Relaxed structures: Cs3Rb2CuSb2

In Cs3Rb2CuSb2, a fraction x of the Sb atoms was replaced by Bi. Every composition used one cell of 8 atoms with 2 of these sites, and the atoms and the lattice relaxed.

Cs3Rb2CuSb2 (R-3m), relaxed in HSE06 (VASP):
{"group": "R-3m", "cell": {"a": 6.377, "c": 29.286}, "sites": [["Cs", "3a", 0, 0, 0], ["Cs", "6c", 0, 0, 0.1396], ["Cu", "3b", 0, 0, 0.5], ["Rb", "6c", 0, 0, 0.2845], ["Sb", "6c", 0, 0, 0.4138]]}

Cs3Rb2CuSb2 (R-3m), relaxed in PBEsol (VASP):
{"group": "R-3m", "cell": {"a": 6.252, "c": 28.693}, "sites": [["Cs", "3a", 0, 0, 0], ["Cs", "6c", 0, 0, 0.1406], ["Cu", "3b", 0, 0, 0.5], ["Rb", "6c", 0, 0, 0.2842], ["Sb", "6c", 0, 0, 0.4133]]}

Cs3Rb2CuSb2 (R-3m), relaxed in BLYP (SIESTA):
{"group": "R-3m", "cell": {"a": 6.524, "c": 30.287}, "sites": [["Cs", "3a", 0, 0, 0], ["Cs", "6c", 0, 0, 0.1387], ["Cu", "3b", 0, 0, 0.5], ["Rb", "6c", 0, 0, 0.284], ["Sb", "6c", 0, 0, 0.4137]]}

Cs3Rb2CuBiSb (R3m), relaxed in PBEsol (VASP):
{"group": "R3m", "cell": {"a": 6.293, "c": 28.994}, "sites": [["Bi", "3a", 0, 0, 0.4132], ["Cs", "3a", 0, 0, 0.1408], ["Cs", "3a", 0, 0, 0.8594], ["Cs", "3a", 0, 0, 0.999], ["Cu", "3a", 0, 0, 0.5019], ["Rb", "3a", 0, 0, 0.2831], ["Rb", "3a", 0, 0, 0.715], ["Sb", "3a", 0, 0, 0.5875]]}

Cs3Rb2CuBiSb (R3m), relaxed in r2SCAN (VASP):
{"group": "R3m", "cell": {"a": 6.4, "c": 29.321}, "sites": [["Bi", "3a", 0, 0, 0.4137], ["Cs", "3a", 0, 0, 0.142], ["Cs", "3a", 0, 0, 0.8583], ["Cs", "3a", 0, 0, 0.999], ["Cu", "3a", 0, 0, 0.5019], ["Rb", "3a", 0, 0, 0.2837], ["Rb", "3a", 0, 0, 0.7146], ["Sb", "3a", 0, 0, 0.5869]]}

Cs3Rb2CuBiSb (R3m), relaxed in BLYP (SIESTA):
{"group": "R3m", "cell": {"a": 6.566, "c": 30.645}, "sites": [["Bi", "3a", 0, 0, 0.5863], ["Cs", "3a", 0, 0, 0.0007], ["Cs", "3a", 0, 0, 0.1387], ["Cs", "3a", 0, 0, 0.8616], ["Cu", "3a", 0, 0, 0.4977], ["Rb", "3a", 0, 0, 0.2849], ["Rb", "3a", 0, 0, 0.7174], ["Sb", "3a", 0, 0, 0.4127]]}

Cs3Rb2CuBi2 (R-3m), relaxed in PBEsol (VASP):
{"group": "R-3m", "cell": {"a": 6.339, "c": 29.265}, "sites": [["Bi", "6c", 0, 0, 0.4124], ["Cs", "3a", 0, 0, 0], ["Cs", "6c", 0, 0, 0.1409], ["Cu", "3b", 0, 0, 0.5], ["Rb", "6c", 0, 0, 0.2839]]}

Cs3Rb2CuBi2 (R-3m), relaxed in r2SCAN (VASP):
{"group": "R-3m", "cell": {"a": 6.441, "c": 29.6}, "sites": [["Bi", "6c", 0, 0, 0.4129], ["Cs", "3a", 0, 0, 0], ["Cs", "6c", 0, 0, 0.142], ["Cu", "3b", 0, 0, 0.5], ["Rb", "6c", 0, 0, 0.2845]]}
